Relaxed structures: LuSc2N3

In LuSc2N3, one Lu atom in 5 was replaced by Sn or Ba. All runs used one cell of 30 atoms, in which the atoms and the lattice relaxed.

LuSc2N3 (C2/m), relaxed in PBE (VASP):
{"group": "C2/m", "cell": {"a": 5.647, "b": 9.77, "c": 3.254, "beta": 125.18}, "sites": [["Lu", "2b", 0, 0.5, 0], ["N", "2c", 0, 0, 0.5], ["N", "4h", 0, 0.3278, 0.5], ["Sc", "4g", 0, 0.1678, 0]]}

Sn substituting for Lu in LuSc2N3 (C2/m), 1 in 5, relaxed in PBE (VASP):
{"group": "C2/m", "cell": {"a": 10.769, "b": 9.747, "c": 7.956, "beta": 119.49}, "sites": [["Lu", "4i", 0.1004, 0, 0.9001], ["Lu", "4i", 0.1997, 0.5, 0.3003], ["N", "2b", 0, 0.5, 0], ["N", "4g", 0, 0.1721, 0], ["N", "4i", 0.0992, 0, 0.398], ["N", "4i", 0.1958, 0.5, 0.792], ["N", "8j", 0.0991, 0.3299, 0.4026], ["N", "8j", 0.2009, 0.1721, 0.8008], ["Sc", "4h", 0, 0.1672, 0.5], ["Sc", "8j", 0.1004, 0.3319, 0.9017], ["Sc", "8j", 0.1996, 0.168, 0.2995], ["Sn", "2d", 0, 0.5, 0.5]]}

Ba substituting for Lu in LuSc2N3 (C2/m), 1 in 5, spin-polarized, relaxed in PBE (VASP):
{"group": "C2/m", "cell": {"a": 10.929, "b": 9.949, "c": 8.096, "beta": 119.67}, "sites": [["Ba", "2d", 0, 0.5, 0.5], ["Lu", "4i", 0.0966, 0, 0.8951], ["Lu", "4i", 0.2003, 0.5, 0.2966], ["N", "2b", 0, 0.5, 0], ["N", "4g", 0, 0.1706, 0], ["N", "4i", 0.1026, 0, 0.4037], ["N", "4i", 0.2106, 0.5, 0.825], ["N", "8j", 0.1029, 0.3141, 0.3847], ["N", "8j", 0.1977, 0.1721, 0.7977], ["Sc", "4h", 0, 0.1652, 0.5], ["Sc", "8j", 0.0995, 0.3288, 0.9029], ["Sc", "8j", 0.198, 0.1698, 0.2982]]}
